Relaxed structures: SnSiO4

Films of SnSiO4 were cut with (001) or (100) faces. Each has the bulk's composition, and bare surfaces. Indices refer to the conventional cell of the ordered crystal (P-421m). The in-plane lattice was held at the bulk's, and all atoms relaxed.

The (001) surface of SnSiO4 (P-421m), 11.9 Å film, relaxed in PBE (Quantum ESPRESSO):
24
Lattice="4.5232 0 0 0 4.5232 0 0 0 23.3426" pbc="T T F"
O 3.697 1.436 6.472
O 0.826 3.087 6.472
Sn 2.262 0 6.625
Si 0 2.262 7.888
O 1.32 0.941 8.134
O 3.203 3.582 8.134
O 3.592 1.33 9.244
O 0.931 3.193 9.244
Si 2.262 0 9.421
O 1.446 0.816 10.773
Sn 0 2.262 10.819
O 3.078 3.707 10.773
Sn 2.262 0 12.523
O 3.707 1.446 12.569
O 0.816 3.078 12.569
Si 0 2.262 13.922
O 1.33 0.931 14.099
O 3.193 3.592 14.099
O 3.582 1.32 15.208
O 0.941 3.203 15.208
Si 2.262 0 15.455
Sn 0 2.262 16.718
O 1.436 0.826 16.871
O 3.087 3.697 16.871
